Crystal record: In2SeS (P2/m)

The starting structure is that of InSe (C2/m), with 1/2 of the Se replaced by S in one ordered arrangement.

We optimised the atoms and lattice with plane-wave PBEsol in our DFT code, keeping the symmetry. We then ran the hybrid HSE06 (our DFT code) and the hybrid HSE03+SOC (our DFT code) on the result. For comparison we relaxed it with the machine-learned potential PET-OMAD-S.

Computing times, on virtual CPUs of a shared AMD EPYC server
Method | k-points | One run
PBEsol (our DFT code) | 6×7×3 | 27 s on 1 CPU
r2SCAN (VASP) | 6×7×3 | not given
HSE06 (our DFT code) | 4×4×2 | 74 s on 1 CPU
HSE03+SOC (our DFT code) | 4×4×2 | 2.9 min on 4 CPUs
PET-OMAD-S | n/a | under 1 s on 1 CPU
One run is the wall time to compute the 8-atom cell from scratch, at fixed geometry with those k-points, plus any analysis of its bands, orbitals and charges, which differs between methods. Semilocal runs correct the energies, forces and stresses of HSE06 (our DFT code) and HSE03+SOC (our DFT code) for a coarse k-mesh, and a single run's time leaves them out.

The formation energy's elemental references include the S8 molecule. HSE03 is the screened hybrid HSE with about the range that was first printed for it, which is shorter than HSE06's. The HSE06 k-mesh is coarse, which can put its gap about 0.1 eV off.

The crystal is monoclinic (P2/m). Its primitive cell in POSCAR format:
In2SeS
1.0
4.4351 0 0.1771
0 4.0366 0
-0.5695 0 10.8529
S Se In
2 2 4
Direct
0.0136 0 0.3512
0.9864 0 0.6488
0.497 0.5 0.8517
0.503 0.5 0.1483
0.9022 0 0.1223
0.0978 0 0.8777
0.6298 0.5 0.6167
0.3702 0.5 0.3833

Property | Method and value
Band gap (eV) | PBEsol gives 0.48, HSE06 gives 1.17, HSE03+SOC gives 1.02
Formation energy (eV/atom) | PBEsol gives −0.501, PET-OMAD-S gives −0.497
Volume per atom (Å³) | PBEsol gives 24.34, PET-OMAD-S gives 24.34
Bulk modulus (GPa) | PBEsol gives 33, PET-OMAD-S gives 30
Harmonic-mean hole mass (m_e) | PBEsol gives 0.29, HSE06 gives 0.32, HSE03+SOC gives 0.32
Shear modulus (GPa) | PBEsol gives 20, PET-OMAD-S gives 18
Debye temperature from elasticity (K) | PBEsol gives 211, PET-OMAD-S gives 201
Highest TO phonon at Γ (cm⁻¹) | PBEsol gives 300, PET-OMAD-S gives 296

In PBEsol the gap is indirect; the valence edge is mainly Se p and S p.

At 0 K, PBEsol finds no imaginary vibration at the zone centre.